Relaxed structures: InGaO3

In InGaO3, a fraction x of the In atoms was replaced by Al. Every composition used one cell of 10 atoms with 2 of these sites, and the atoms and the lattice relaxed.

InGaO3 (R3c), relaxed in PBE (CP2K):
{"group": "R3c", "cell": {"a": 5.354, "c": 14.062}, "sites": [["Ga", "6a", 0, 0, 0.1444], ["In", "6a", 0, 0, 0.3635], ["O", "18b", 0.0182, 0.3881, 0.4141]]}

AlInGa2O6 (R3), relaxed in PBE (CP2K):
{"group": "R3", "cell": {"a": 5.151, "c": 13.842}, "sites": [["Al", "3a", 0, 0, 0.3488], ["Ga", "3a", 0, 0, 0.138], ["Ga", "3a", 0, 0, 0.6475], ["In", "3a", 0, 0, 0.8623], ["O", "9b", 0.0177, 0.3423, 0.4131], ["O", "9b", 0.0268, 0.7289, 0.2547]]}
